Relaxed structures: CaSiO3

In CaSiO3, one Si atom in 6 (site 1 of 2) was replaced by V, Fe or Sn. All runs used one cell of 30 atoms, in which the atoms and the lattice relaxed.

CaSiO3 (C2/c), relaxed in r2SCAN+rVV10:
{"group": "C2/c", "cell": {"a": 11.748, "b": 6.81, "c": 10.493, "beta": 111.21}, "sites": [["Ca", "4c", 0.25, 0.25, 0], ["Ca", "8f", 0.0863, 0.2421, 0.499], ["O", "4e", 0, 0.357, 0.25], ["O", "8f", 0.05, 0.0549, 0.8952], ["O", "8f", 0.1123, 0.3053, 0.748], ["O", "8f", 0.1275, 0.4045, 0.0954], ["O", "8f", 0.2299, 0.3984, 0.3879], ["Si", "4e", 0, 0.158, 0.75], ["Si", "8f", 0.1286, 0.4525, 0.2447]]}

V substituting for Si (site 1 of 2) in CaSiO3 (C2/c), 1 in 6, spin-polarized, relaxed in HSE06:
30
Lattice="5.9629 -3.4667 0.004 5.9629 3.4667 0.004 -3.8401 0 9.8249" pbc="T T T"
Ca 2.929 1.644 0.011
O 10.92 -0.332 0.907
O 7.105 -0.716 0.953
O 2.835 -0.723 1.101
Si 6.55 -0.333 2.401
O 6.443 1.313 2.421
O 5.003 -0.957 2.46
Si 3.456 -0.333 2.52
O 3.563 1.313 2.5
V 5.003 2.471 2.46
O 7.17 -0.723 3.82
O 2.901 -0.716 3.967
O -0.915 -0.332 4.013
Ca 7.077 1.644 4.91
Ca 2.948 1.789 4.937
Ca 5.137 -1.72 4.952
O 5.204 0.649 5.875
O 2.989 -3.08 5.968
O 0.913 0.72 6.03
O 4.403 -1.332 7.33
Si 4.616 0.322 7.321
Si 3.083 -2.352 7.373
O 1.763 -1.332 7.416
Si 1.55 0.322 7.424
O 3.083 0.966 7.373
O 5.253 0.72 8.715
O 3.177 -3.08 8.777
O 0.962 0.649 8.871
Ca 1.028 -1.72 9.793
Ca 3.217 1.789 9.808

V substituting for Si (site 1 of 2) in CaSiO3 (C2/c), 1 in 6, spin-polarized, relaxed in PBEsol:
30
Lattice="5.9262 -3.4447 0.0004 5.9262 3.4447 0.0004 -3.8223 0 9.786" pbc="T T T"
Ca 2.913 1.637 0.01
O 7.061 -0.702 0.918
O 10.862 -0.326 0.877
O 2.804 -0.727 1.076
O 4.971 -0.974 2.447
Si 6.521 -0.336 2.388
O 6.426 1.322 2.42
V 4.971 2.461 2.447
Si 3.42 -0.336 2.506
O 3.515 1.322 2.474
O 7.137 -0.727 3.818
O 2.88 -0.702 3.976
O -0.921 -0.326 4.017
Ca 5.093 -1.697 4.924
Ca 7.028 1.637 4.884
Ca 2.945 1.764 4.912
O 5.174 0.651 5.828
O 8.893 0.371 5.92
O 0.89 0.718 5.981
Si 3.059 -2.355 7.34
O 4.393 -1.337 7.299
Si 4.597 0.327 7.29
O 3.059 0.984 7.34
O 1.726 -1.337 7.381
Si 1.522 0.327 7.39
O 5.229 0.718 8.699
O -2.774 0.371 8.759
O 0.945 0.651 8.852
Ca 1.026 -1.697 9.756
Ca 3.174 1.764 9.768

V substituting for Si (site 1 of 2) in CaSiO3 (C2/c), 1 in 6, spin-polarized, relaxed in r2SCAN:
30
Lattice="5.9361 -3.4522 0.0005 5.9361 3.4522 0.0005 -3.8286 0 9.8213" pbc="T T T"
Ca 2.922 1.648 0.006
O 7.07 -0.705 0.938
O 10.879 -0.331 0.882
O 2.811 -0.733 1.096
Si 6.527 -0.336 2.398
O 6.426 1.312 2.43
O 4.979 -0.961 2.456
Si 3.431 -0.336 2.514
O 3.532 1.312 2.482
V 4.979 2.47 2.456
O 7.147 -0.733 3.815
O 2.888 -0.705 3.974
O -0.921 -0.331 4.029
Ca 5.099 -1.702 4.945
Ca 7.036 1.648 4.905
Ca 2.95 1.77 4.932
O 5.177 0.65 5.862
O 2.976 -3.074 5.957
O 0.892 0.717 6.021
O 4.386 -1.331 7.327
Si 4.598 0.324 7.316
Si 3.065 -2.351 7.366
O 1.744 -1.331 7.406
Si 1.531 0.324 7.417
O 3.065 0.97 7.366
O 5.238 0.717 8.712
O 3.153 -3.074 8.776
O 0.952 0.65 8.871
Ca 1.03 -1.702 9.788
Ca 3.179 1.77 9.801

V substituting for Si (site 1 of 2) in CaSiO3 (C2/c), 1 in 6, spin-polarized, relaxed in r2SCAN+rVV10:
30
Lattice="5.9032 -3.4321 -0.0009 5.9032 3.4321 -0.0009 -3.8097 0 9.8118" pbc="T T T"
Ca 2.908 1.646 0.004
O 7.03 -0.695 0.929
O 10.824 -0.329 0.872
O 2.787 -0.735 1.092
Si 6.496 -0.336 2.396
O 6.397 1.311 2.434
O 4.951 -0.965 2.452
Si 3.405 -0.336 2.508
O 3.504 1.311 2.47
V 4.951 2.465 2.452
O 7.114 -0.735 3.812
O 2.872 -0.695 3.975
O -0.922 -0.329 4.032
Ca 5.061 -1.686 4.938
Ca 6.993 1.646 4.9
Ca 2.943 1.751 4.925
O 2.96 -3.063 5.946
O 5.148 0.65 5.851
O 0.878 0.712 6.01
O 4.368 -1.328 7.32
Si 4.578 0.325 7.309
Si 3.046 -2.347 7.358
O 1.724 -1.328 7.396
Si 1.514 0.325 7.407
O 3.046 0.972 7.358
O 5.214 0.712 8.706
O -2.771 0.369 8.771
O 0.944 0.65 8.865
Ca 1.031 -1.686 9.778
Ca 3.149 1.751 9.791

Fe substituting for Si (site 1 of 2) in CaSiO3 (C2/c), 1 in 6, spin-polarized, relaxed in HSE06:
30
Lattice="5.9675 -3.4149 -0.0009 5.9675 3.4149 -0.0009 -3.8512 0 9.8698" pbc="T T T"
Ca 2.951 1.645 0.007
O 4.95 2.955 0.854
O 7.101 -0.676 0.96
O 2.847 -0.689 1.101
Si 6.559 -0.284 2.412
O 6.494 1.373 2.43
O 5.005 -0.892 2.467
Si 3.451 -0.284 2.521
O 3.516 1.373 2.503
Fe 5.005 2.446 2.467
O 7.162 -0.689 3.832
O 2.909 -0.676 3.973
O 5.059 2.955 4.079
Ca 7.058 1.645 4.926
Ca 2.958 1.753 4.935
Ca 5.119 -1.713 4.976
O 5.212 0.614 5.915
O 3.032 -3.046 5.983
O 0.908 0.713 6.045
Si 3.079 -2.34 7.401
O 1.752 -1.336 7.412
O 4.407 -1.336 7.391
Si 1.543 0.315 7.442
Si 4.615 0.315 7.361
O 3.079 0.952 7.401
O 3.126 -3.046 8.82
O 5.25 0.713 8.758
O 0.947 0.614 8.888
Ca 1.039 -1.713 9.827
Ca 3.2 1.753 9.868

Fe substituting for Si (site 1 of 2) in CaSiO3 (C2/c), 1 in 6, spin-polarized, relaxed in PBEsol:
30
Lattice="5.9319 -3.3894 -0.004 5.9319 3.3894 -0.004 -3.8334 0 9.8319" pbc="T T T"
Ca 2.938 1.637 0.007
Ca 6.992 1.728 -0.005
O 4.925 2.929 0.825
O 7.06 -0.668 0.929
O 2.817 -0.688 1.075
Si 6.534 -0.284 2.4
O 6.488 1.386 2.425
O 4.973 -0.899 2.454
Si 3.413 -0.284 2.508
O 3.459 1.386 2.483
Fe 4.973 2.422 2.454
O 7.13 -0.688 3.833
O 2.887 -0.668 3.979
O 5.022 2.929 4.083
Ca 5.071 -1.698 4.943
Ca 7.009 1.637 4.901
Ca 2.955 1.728 4.913
O 3.013 -3.033 5.935
O 5.18 0.615 5.866
O 0.886 0.714 5.999
Si 4.597 0.32 7.33
Si 3.057 -2.338 7.37
O 1.714 -1.34 7.379
O 4.4 -1.34 7.361
Si 1.516 0.32 7.41
O 3.057 0.97 7.37
O 5.227 0.714 8.741
O 3.101 -3.033 8.805
O 0.933 0.615 8.874
Ca 1.042 -1.698 9.796

Fe substituting for Si (site 1 of 2) in CaSiO3 (C2/c), 1 in 6, spin-polarized, relaxed in r2SCAN:
30
Lattice="5.9414 -3.4007 -0.0039 5.9414 3.4007 -0.0039 -3.8394 0 9.8641" pbc="T T T"
Ca 2.942 1.643 0.003
O 4.934 2.945 0.834
O 7.069 -0.672 0.947
O 2.823 -0.695 1.096
Si 6.537 -0.287 2.409
O 6.477 1.373 2.434
O 4.982 -0.894 2.462
Si 3.426 -0.287 2.516
O 3.486 1.373 2.491
Fe 4.982 2.443 2.462
O 7.14 -0.695 3.829
O 2.894 -0.672 3.977
O 5.029 2.945 4.09
Ca 7.021 1.643 4.921
Ca 2.959 1.736 4.932
Ca 5.081 -1.702 4.963
O 5.184 0.618 5.899
O 3.015 -3.039 5.972
O 0.889 0.712 6.036
Si 3.062 -2.337 7.394
O 1.733 -1.334 7.406
O 4.391 -1.334 7.382
Si 1.526 0.318 7.436
Si 4.598 0.318 7.353
O 3.062 0.957 7.394
O 3.109 -3.039 8.816
O 5.234 0.712 8.752
O 0.94 0.618 8.89
Ca 1.042 -1.702 9.825
Ca 3.164 1.736 9.856

Fe substituting for Si (site 1 of 2) in CaSiO3 (C2/c), 1 in 6, spin-polarized, relaxed in r2SCAN+rVV10:
30
Lattice="5.911 -3.3791 -0.0053 5.911 3.3791 -0.0053 -3.822 0 9.8556" pbc="T T T"
Ca 2.929 1.64 0
O 4.911 2.928 0.828
O 7.032 -0.663 0.94
O 2.802 -0.698 1.091
Si 6.509 -0.287 2.407
O 6.451 1.372 2.439
O 4.955 -0.897 2.459
Si 3.402 -0.287 2.51
O 3.46 1.372 2.479
Fe 4.955 2.438 2.459
O 7.109 -0.698 3.826
O 2.879 -0.663 3.978
O 5 2.928 4.089
Ca 6.982 1.64 4.917
Ca 2.95 1.713 4.926
Ca 5.045 -1.686 4.955
O 5.156 0.617 5.888
O 3.001 -3.026 5.961
O 0.877 0.708 6.026
Si 4.579 0.318 7.346
Si 3.044 -2.333 7.386
O 1.714 -1.332 7.395
O 4.375 -1.332 7.378
Si 1.51 0.318 7.427
O 3.044 0.958 7.386
O 5.212 0.708 8.746
O 3.088 -3.026 8.812
O 0.933 0.617 8.885
Ca 1.044 -1.686 9.818
Ca 3.139 1.713 9.846

Sn substituting for Si (site 1 of 2) in CaSiO3 (C2/c), 1 in 6, relaxed in HSE06:
30
Lattice="5.9657 -3.4428 0.0035 5.9657 3.4428 0.0035 -3.8428 0 10.0322" pbc="T T T"
O 10.929 -0.367 0.708
O 7.109 -0.739 1.004
O 2.849 -0.756 1.135
O 5.005 -0.943 2.512
Si 6.57 -0.341 2.459
O 3.489 1.307 2.542
O 6.521 1.307 2.481
Sn 5.005 2.579 2.512
Si 3.44 -0.341 2.564
O 7.161 -0.756 3.888
O 2.901 -0.739 4.019
O -0.919 -0.367 4.315
Ca 5.163 -1.685 5.09
Ca 7.073 1.667 5.066
Ca 2.943 1.784 5.077
O 5.215 0.643 6.028
O 8.894 0.376 6.128
O 0.934 0.711 6.178
Si 3.084 -2.348 7.528
O 4.402 -1.329 7.451
Si 4.614 0.323 7.47
O 3.084 0.969 7.528
O 1.765 -1.329 7.604
Si 1.553 0.323 7.585
O -2.727 0.376 8.927
O 5.233 0.711 8.877
O 0.952 0.643 9.027
Ca 1.005 -1.685 9.965
Ca -0.905 1.667 9.989
Ca 3.224 1.784 9.979

Sn substituting for Si (site 1 of 2) in CaSiO3 (C2/c), 1 in 6, relaxed in PBEsol:
30
Lattice="5.931 -3.4111 -0.0018 5.931 3.4111 -0.0018 -3.8291 0 10.0047" pbc="T T T"
O 10.869 -0.372 0.663
O 7.063 -0.718 0.97
O 2.821 -0.753 1.111
Si 6.54 -0.335 2.447
O 4.974 -0.965 2.499
O 3.443 1.322 2.516
O 6.504 1.322 2.483
Sn 4.974 2.606 2.499
Si 3.408 -0.335 2.552
O 7.127 -0.753 3.888
O 2.884 -0.718 4.029
O -0.922 -0.372 4.336
Ca 7.032 1.639 5.036
Ca 5.117 -1.655 5.07
Ca 2.932 1.74 5.051
O 5.187 0.641 5.99
O 8.841 0.352 6.08
O 0.911 0.715 6.136
O 4.392 -1.335 7.432
Si 4.595 0.327 7.448
Si 3.059 -2.35 7.502
O 3.059 0.982 7.502
O 1.726 -1.335 7.571
Si 1.523 0.327 7.555
O -2.723 0.352 8.923
O 5.208 0.715 8.868
O 0.931 0.641 9.014
Ca 1.002 -1.655 9.934
Ca -0.914 1.639 9.967
Ca 3.186 1.74 9.953

Sn substituting for Si (site 1 of 2) in CaSiO3 (C2/c), 1 in 6, relaxed in r2SCAN:
30
Lattice="5.9375 -3.4207 -0.0018 5.9375 3.4207 -0.0018 -3.8334 0 10.035" pbc="T T T"
O 10.888 -0.371 0.678
O 7.068 -0.714 0.987
O 2.821 -0.765 1.133
O 4.979 -0.953 2.507
Si 6.541 -0.336 2.456
O 3.467 1.312 2.512
O 6.491 1.312 2.502
Sn 4.979 2.605 2.507
Si 3.417 -0.336 2.558
O 7.137 -0.765 3.881
O 2.89 -0.714 4.027
O -0.93 -0.371 4.335
Ca 5.119 -1.663 5.087
Ca 2.94 1.749 5.068
Ca 7.035 1.656 5.056
O 5.188 0.644 6.021
O 8.852 0.361 6.114
O 0.911 0.708 6.17
Si 3.062 -2.348 7.524
O 4.383 -1.329 7.452
Si 4.594 0.324 7.469
O 3.062 0.969 7.524
O 1.742 -1.329 7.596
Si 1.531 0.324 7.579
O -2.727 0.361 8.935
O 5.214 0.708 8.879
O 0.937 0.644 9.027
Ca 1.006 -1.663 9.962
Ca -0.91 1.656 9.993
Ca 3.185 1.749 9.981

Sn substituting for Si (site 1 of 2) in CaSiO3 (C2/c), 1 in 6, relaxed in r2SCAN+rVV10:
30
Lattice="5.9033 -3.3962 -0.0051 5.9033 3.3962 -0.0051 -3.8169 0 10.0335" pbc="T T T"
O 10.841 -0.368 0.667
O 7.021 -0.691 0.974
O 2.794 -0.78 1.134
O 4.949 -0.962 2.503
Si 6.507 -0.334 2.456
O 3.443 1.311 2.479
O 6.455 1.311 2.527
Sn 4.949 2.611 2.503
Si 3.391 -0.334 2.551
O 7.104 -0.78 3.873
O 2.878 -0.691 4.033
O -0.943 -0.368 4.34
Ca 5.08 -1.643 5.08
Ca 2.931 1.721 5.063
Ca 6.99 1.656 5.051
O 5.158 0.648 6.016
O 8.79 0.349 6.103
O 0.895 0.694 6.161
O 4.361 -1.326 7.441
Si 3.041 -2.343 7.52
Si 4.57 0.324 7.466
O 3.041 0.97 7.52
O 1.72 -1.326 7.599
Si 1.511 0.324 7.574
O -2.709 0.349 8.937
O 5.186 0.694 8.879
O 0.923 0.648 9.024
Ca 1.002 -1.643 9.96
Ca -0.909 1.656 9.989
Ca 3.15 1.721 9.977
